Relaxed structures: Be2Si2P3As

In Be2Si2P3As, one As atom in 6 was replaced by Sb or Te. All runs used one cell of 48 atoms, in which the atoms and the lattice relaxed.

Be2Si2P3As (C2), relaxed in r2SCAN+D3(BJ):
{"group": "C2", "cell": {"a": 11.462, "b": 5.141, "c": 5.146, "beta": 116.52}, "sites": [["As", "2a", 0, 0.7612, 0], ["Be", "4c", 0.128, 0.9994, 0.8702], ["P", "2b", 0, 0.2268, 0.5], ["P", "4c", 0.25, 0.7418, 0.7629], ["Si", "4c", 0.1268, 0.4862, 0.3824]]}

Be2Si2P3As (C2), relaxed in HISS:
{"group": "C2", "cell": {"a": 11.464, "b": 5.143, "c": 5.149, "beta": 116.53}, "sites": [["As", "2a", 0, 0.7593, 0], ["Be", "4c", 0.1279, 0.9994, 0.8703], ["P", "2b", 0, 0.2286, 0.5], ["P", "4c", 0.25, 0.7419, 0.7613], ["Si", "4c", 0.1268, 0.4862, 0.3825]]}

Sb substituting for As in Be2Si2P3As (C2), 1 in 6, relaxed in r2SCAN:
48
Lattice="-3.4658 -7.7803 -4.6462 -3.4658 7.7803 -4.6462 4.6262 0 -9.2994" pbc="T T T"
P -1.178 -1.338 -15.057
P -1.183 3.847 -15.047
Be -2.851 -0.007 -14.57
Be -0.6 -2.597 -13.351
Be -0.615 2.586 -13.345
P -2.287 1.248 -12.88
P -2.261 -3.913 -12.82
Si 1.719 -5.265 -12.158
Si 1.743 -0.068 -12.17
Si 1.753 5.132 -12.184
P -0.018 -6.599 -11.624
P 0.022 -1.432 -11.641
P 0.033 3.785 -11.637
Si -1.763 -0.139 -11.167
Si -1.742 -5.261 -11.066
Si -1.716 5.098 -11.068
P -3.507 -1.363 -10.42
P 2.316 1.256 -10.415
Be 0.624 -2.6 -9.898
Be -5.146 0.001 -9.898
Be 0.75 2.671 -9.937
As -1.153 -3.84 -9.296
Sb -1.153 1.4 -9.296
As -1.153 6.524 -9.296
Be -2.929 -2.6 -8.694
Be 2.841 0.001 -8.694
Be -3.055 2.671 -8.655
P 1.201 -1.363 -8.172
P -4.622 1.256 -8.176
Si -0.564 -5.261 -7.526
Si -0.589 5.098 -7.524
Si -0.542 -0.139 -7.425
P -2.288 -6.599 -6.967
P -2.327 -1.432 -6.951
P -2.338 3.785 -6.954
Si -4.025 -5.265 -6.434
Si -4.049 -0.068 -6.422
Si -4.058 5.132 -6.408
P -0.044 -3.913 -5.772
P -0.018 1.248 -5.712
Be -1.706 -2.597 -5.241
Be -1.69 2.586 -5.247
As -3.466 -3.856 -4.646
As -3.466 1.347 -4.646
As -3.466 6.557 -4.646
Be 0.546 -0.007 -4.022
P -1.127 -1.338 -3.535
P -1.122 3.847 -3.544

Sb substituting for As in Be2Si2P3As (C2), 1 in 6, relaxed in PBEsol:
48
Lattice="-3.4544 -7.7434 -4.6272 -3.4544 7.7434 -4.6272 4.6039 0 -9.2561" pbc="T T T"
P -1.188 -1.332 -14.978
P -1.192 3.828 -14.968
Be -2.843 -0.007 -14.508
Be -0.606 -2.582 -13.292
Be -0.623 2.575 -13.284
P -2.251 -3.893 -12.775
P -2.277 1.241 -12.837
Si 1.705 -5.242 -12.102
Si 1.731 -0.069 -12.115
Si 1.74 5.107 -12.13
P -0.025 -6.584 -11.573
P 0.018 -1.442 -11.588
P 0.028 3.751 -11.587
Si -1.76 -0.14 -11.119
Si -1.741 -5.238 -11.018
Si -1.714 5.072 -11.02
P -3.504 -1.358 -10.361
P 2.297 1.249 -10.355
Be 0.62 -2.586 -9.854
Be -5.125 0.002 -9.857
Be 0.749 2.663 -9.894
As -1.152 -3.805 -9.255
Sb -1.152 1.41 -9.255
As -1.152 6.511 -9.255
Be -2.925 -2.586 -8.656
Be 2.82 0.002 -8.653
Be -3.054 2.663 -8.616
P -4.602 1.249 -8.155
P 1.2 -1.358 -8.149
Si -0.564 -5.238 -7.493
Si -0.591 5.072 -7.49
Si -0.544 -0.14 -7.391
P -2.28 -6.584 -6.937
P -2.323 -1.442 -6.922
P -2.333 3.751 -6.923
Si -4.01 -5.242 -6.409
Si -4.036 -0.069 -6.396
Si -4.045 5.107 -6.381
P -0.054 -3.893 -5.735
P -0.028 1.241 -5.673
Be -1.698 -2.582 -5.218
Be -1.682 2.575 -5.226
As -3.454 -3.822 -4.627
As -3.454 1.358 -4.627
As -3.454 6.545 -4.627
Be 0.538 -0.007 -4.002
P -1.117 -1.332 -3.533
P -1.113 3.828 -3.543

Sb substituting for As in Be2Si2P3As (C2), 1 in 6, relaxed in r2SCAN+D3(BJ):
48
Lattice="-3.4488 -7.7399 -4.622 -3.4488 7.7399 -4.622 4.6019 0 -9.2499" pbc="T T T"
P -1.176 -1.331 -14.974
P -1.181 3.827 -14.964
Be -2.838 -0.008 -14.493
Be -0.598 -2.583 -13.281
Be -0.613 2.572 -13.274
P -2.249 -3.891 -12.756
P -2.275 1.242 -12.816
Si 1.709 -5.238 -12.093
Si 1.734 -0.067 -12.106
Si 1.743 5.105 -12.12
P -0.02 -6.569 -11.563
P 0.022 -1.429 -11.579
P 0.032 3.761 -11.577
Si -1.755 -0.139 -11.109
Si -1.735 -5.234 -11.008
Si -1.708 5.072 -11.01
P -3.492 -1.356 -10.361
P 2.302 1.249 -10.357
Be 0.747 2.659 -9.885
Be 0.62 -2.586 -9.845
Be -5.12 0.001 -9.846
As -1.148 -3.816 -9.247
Sb -1.148 1.397 -9.247
As -1.148 6.494 -9.247
Be -2.915 -2.586 -8.649
Be 2.825 0.001 -8.648
Be -3.043 2.659 -8.609
P 1.197 -1.356 -8.133
P -4.598 1.249 -8.137
Si -0.561 -5.234 -7.486
Si -0.587 5.072 -7.484
Si -0.54 -0.139 -7.385
P -2.276 -6.569 -6.931
P -2.317 -1.429 -6.915
P -2.327 3.761 -6.917
Si -4.004 -5.238 -6.401
Si -4.029 -0.067 -6.388
Si -4.039 5.105 -6.374
P -0.047 -3.891 -5.738
P -0.021 1.242 -5.678
Be -1.698 -2.583 -5.213
Be -1.682 2.572 -5.219
As -3.449 -3.832 -4.622
As -3.449 1.344 -4.622
As -3.449 6.528 -4.622
Be 0.542 -0.008 -4.001
P -1.119 -1.331 -3.52
P -1.115 3.827 -3.53

Sb substituting for As in Be2Si2P3As (C2), 1 in 6, relaxed in HISS:
48
Lattice="-3.4487 -7.7433 -4.6236 -3.4487 7.7433 -4.6236 4.6039 0 -9.2546" pbc="T T T"
P -1.17 -1.331 -14.988
P -1.175 3.83 -14.978
Be -2.837 -0.007 -14.498
Be -0.596 -2.585 -13.287
Be -0.611 2.574 -13.28
P -2.252 -3.894 -12.755
P -2.278 1.242 -12.813
Si 1.712 -5.239 -12.099
Si 1.735 -0.067 -12.111
Si 1.745 5.107 -12.124
P -0.016 -6.563 -11.568
P 0.022 -1.42 -11.584
P 0.033 3.772 -11.58
Si -1.754 -0.136 -11.113
Si -1.733 -5.236 -11.013
Si -1.708 5.074 -11.014
P -3.487 -1.356 -10.373
P 2.307 1.251 -10.369
Be 0.742 2.656 -9.887
Be 0.62 -2.587 -9.849
Be -5.122 0.001 -9.85
As -1.147 -3.828 -9.251
Sb -1.147 1.386 -9.251
As -1.147 6.488 -9.251
Be -2.913 -2.587 -8.653
Be 2.828 0.001 -8.652
Be -3.036 2.656 -8.614
P 1.194 -1.356 -8.128
P -4.6 1.251 -8.133
Si -0.561 -5.236 -7.489
Si -0.586 5.074 -7.488
Si -0.54 -0.136 -7.389
P -2.277 -6.563 -6.933
P -2.315 -1.42 -6.917
P -2.326 3.772 -6.922
Si -4.006 -5.239 -6.403
Si -4.029 -0.067 -6.391
Si -4.038 5.107 -6.377
P -0.041 -3.894 -5.747
P -0.016 1.242 -5.689
Be -1.698 -2.585 -5.215
Be -1.683 2.574 -5.221
As -3.449 -3.843 -4.624
As -3.449 1.335 -4.624
As -3.449 6.519 -4.624
Be 0.544 -0.007 -4.003
P -1.124 -1.331 -3.514
P -1.118 3.83 -3.523

Te substituting for As in Be2Si2P3As (C2), 1 in 6, relaxed in r2SCAN:
48
Lattice="-3.4761 -7.7859 -4.6383 -3.4761 7.7859 -4.6383 4.6092 0 -9.2606" pbc="T T T"
P -1.21 -1.337 -15.005
P -1.216 3.852 -14.999
Be -2.873 -0.007 -14.528
Be -0.636 -2.596 -13.312
Be -0.64 2.596 -13.306
P -2.292 -3.918 -12.785
P -2.313 1.267 -12.845
Si 1.703 -5.259 -12.116
Si 1.729 -0.065 -12.13
Si 1.738 5.133 -12.134
P -0.029 -6.604 -11.588
P 0.007 -1.434 -11.597
P 0.002 3.789 -11.602
Si -1.816 -0.19 -11.209
Si -1.756 -5.265 -11.041
Si -1.743 5.109 -11.033
P -3.54 -1.362 -10.38
P 2.295 1.255 -10.373
Be 0.605 -2.607 -9.863
Be -5.176 0.006 -9.877
Be 0.753 2.695 -9.912
As -1.172 -3.842 -9.269
Te -1.172 1.344 -9.269
As -1.172 6.541 -9.269
Be -2.948 -2.607 -8.674
Be 2.833 0.006 -8.661
Be -3.096 2.695 -8.625
P 1.197 -1.362 -8.157
P -4.638 1.255 -8.165
Si -0.587 -5.265 -7.496
Si -0.6 5.109 -7.504
Si -0.527 -0.19 -7.328
P -2.314 -6.604 -6.949
P -2.35 -1.434 -6.94
P -2.345 3.789 -6.935
Si -4.046 -5.259 -6.421
Si -4.072 -0.065 -6.407
Si -4.081 5.133 -6.403
P -0.051 -3.918 -5.752
P -0.03 1.267 -5.692
Be -1.707 -2.596 -5.225
Be -1.703 2.596 -5.231
As -3.476 -3.847 -4.638
As -3.476 1.355 -4.638
As -3.476 6.553 -4.638
Be 0.53 -0.007 -4.01
P -1.133 -1.337 -3.532
P -1.127 3.852 -3.539

Te substituting for As in Be2Si2P3As (C2), 1 in 6, relaxed in PBEsol:
48
Lattice="-3.4629 -7.7463 -4.6197 -3.4629 7.7463 -4.6197 4.5881 0 -9.221" pbc="T T T"
P -1.217 -1.331 -14.928
P -1.221 3.832 -14.923
Be -2.861 -0.005 -14.468
Be -0.64 -2.581 -13.255
Be -0.643 2.585 -13.25
P -2.299 1.263 -12.808
P -2.279 -3.897 -12.744
Si 1.694 -5.233 -12.064
Si 1.72 -0.066 -12.079
Si 1.728 5.105 -12.082
P -0.003 3.755 -11.555
P -0.031 -6.587 -11.54
P 0.008 -1.443 -11.548
Si -1.811 -0.192 -11.167
Si -1.75 -5.24 -10.996
Si -1.738 5.083 -10.989
P -3.537 -1.354 -10.321
P 2.276 1.247 -10.316
Be 0.743 2.679 -9.87
Be 0.604 -2.591 -9.822
Be -5.153 0.007 -9.837
As -1.169 -3.806 -9.23
Te -1.169 1.346 -9.23
As -1.169 6.526 -9.23
Be -2.941 -2.591 -8.639
Be 2.815 0.007 -8.624
Be -3.081 2.679 -8.591
P 1.199 -1.354 -8.139
P -4.614 1.247 -8.145
Si -0.588 -5.24 -7.465
Si -0.6 5.083 -7.472
Si -0.527 -0.192 -7.293
P -2.307 -6.587 -6.92
P -2.346 -1.443 -6.913
P -2.335 3.755 -6.905
Si -4.031 -5.233 -6.396
Si -4.058 -0.066 -6.381
Si -4.065 5.105 -6.378
P -0.058 -3.897 -5.716
P -0.039 1.263 -5.653
Be -1.698 -2.581 -5.205
Be -1.694 2.585 -5.211
As -3.463 -3.811 -4.62
As -3.463 1.365 -4.62
As -3.463 6.537 -4.62
Be 0.524 -0.005 -3.992
P -1.121 -1.331 -3.532
P -1.116 3.832 -3.538

Te substituting for As in Be2Si2P3As (C2), 1 in 6, relaxed in r2SCAN+D3(BJ):
48
Lattice="-3.4592 -7.7454 -4.614 -3.4592 7.7454 -4.614 4.5847 0 -9.2107" pbc="T T T"
P -1.208 -1.33 -14.921
P -1.214 3.832 -14.915
Be -2.86 -0.007 -14.45
Be -0.634 -2.582 -13.242
Be -0.638 2.582 -13.236
P -2.3 1.261 -12.781
P -2.28 -3.897 -12.721
Si 1.693 -5.232 -12.051
Si 1.719 -0.065 -12.065
Si 1.728 5.106 -12.07
P -0.03 -6.574 -11.526
P 0.006 -1.431 -11.535
P 0 3.765 -11.541
Si -1.808 -0.189 -11.15
Si -1.748 -5.238 -10.982
Si -1.735 5.083 -10.975
P -3.526 -1.354 -10.32
P 2.281 1.248 -10.313
Be 0.747 2.68 -9.859
Be 0.601 -2.593 -9.81
Be -5.151 0.005 -9.824
As -1.167 -3.818 -9.219
Te -1.167 1.34 -9.219
As -1.167 6.511 -9.219
Be -2.935 -2.593 -8.629
Be 2.817 0.005 -8.614
Be -3.08 2.68 -8.58
P 1.192 -1.354 -8.119
P -4.614 1.248 -8.125
Si -0.585 -5.238 -7.457
Si -0.598 5.083 -7.463
Si -0.526 -0.189 -7.289
P -2.303 -6.574 -6.913
P -2.34 -1.431 -6.904
P -2.333 3.765 -6.898
Si -4.027 -5.232 -6.388
Si -4.052 -0.065 -6.373
Si -4.061 5.106 -6.369
P -0.053 -3.897 -5.718
P -0.033 1.261 -5.658
Be -1.7 -2.582 -5.197
Be -1.695 2.582 -5.203
As -3.459 -3.823 -4.614
As -3.459 1.352 -4.614
As -3.459 6.523 -4.614
Be 0.527 -0.007 -3.989
P -1.125 -1.33 -3.518
P -1.12 3.832 -3.524
